Relaxed structures: GaN

A uniaxial stress strained GaN along [0001]. Positive strain is tensile. The atoms and the rest of the lattice relaxed, so that the only stress is the imposed one.

GaN (P63mc), -0.5% uniaxial strain along [0001], relaxed in PBEsol (Quantum ESPRESSO) (doubtful):
{"group": "P6_3mc", "cell": {"a": 3.186, "c": 5.159}, "sites": [["Ga", "2b", "1/3", "2/3", 0.9987], ["N", "2b", "1/3", "2/3", 0.3763]]}

GaN (P63mc), -0.5% uniaxial strain along [0001], relaxed in r2SCAN (VASP):
{"group": "P6_3mc", "cell": {"a": 3.192, "c": 5.169}, "sites": [["Ga", "2b", "1/3", "2/3", 0.9986], ["N", "2b", "1/3", "2/3", 0.3764]]}

GaN (P63mc), -1% uniaxial strain along [0001], relaxed in r2SCAN (VASP):
{"group": "P6_3mc", "cell": {"a": 3.195, "c": 5.143}, "sites": [["Ga", "2b", "1/3", "2/3", 0.9981], ["N", "2b", "1/3", "2/3", 0.3769]]}

GaN (P63mc), -1.5% uniaxial strain along [0001], relaxed in PBEsol (Quantum ESPRESSO) (doubtful):
{"group": "P6_3mc", "cell": {"a": 3.192, "c": 5.108}, "sites": [["Ga", "2b", "1/3", "2/3", 0.9976], ["N", "2b", "1/3", "2/3", 0.3774]]}

GaN (P63mc), -1.5% uniaxial strain along [0001], relaxed in PBE+D3(BJ) (VASP):
{"group": "P6_3mc", "cell": {"a": 3.206, "c": 5.131}, "sites": [["Ga", "2b", "1/3", "2/3", 0.9976], ["N", "2b", "1/3", "2/3", 0.3774]]}

GaN (P63mc), -1.5% uniaxial strain along [0001], relaxed in r2SCAN (VASP):
{"group": "P6_3mc", "cell": {"a": 3.199, "c": 5.117}, "sites": [["Ga", "2b", "1/3", "2/3", 0.9975], ["N", "2b", "1/3", "2/3", 0.3775]]}

GaN (P63mc), -1.5% uniaxial strain along [0001], other dimensions held, relaxed in PBEsol (Quantum ESPRESSO) (doubtful):
{"group": "P6_3mc", "cell": {"a": 3.183, "c": 5.108}, "sites": [["Ga", "2b", "1/3", "2/3", 0.9978], ["N", "2b", "1/3", "2/3", 0.3772]]}

GaN (P63mc), -1.5% uniaxial strain along [0001], other dimensions held, relaxed in r2SCAN (VASP):
{"group": "P6_3mc", "cell": {"a": 3.189, "c": 5.117}, "sites": [["Ga", "2b", "1/3", "2/3", 0.9977], ["N", "2b", "1/3", "2/3", 0.3773]]}
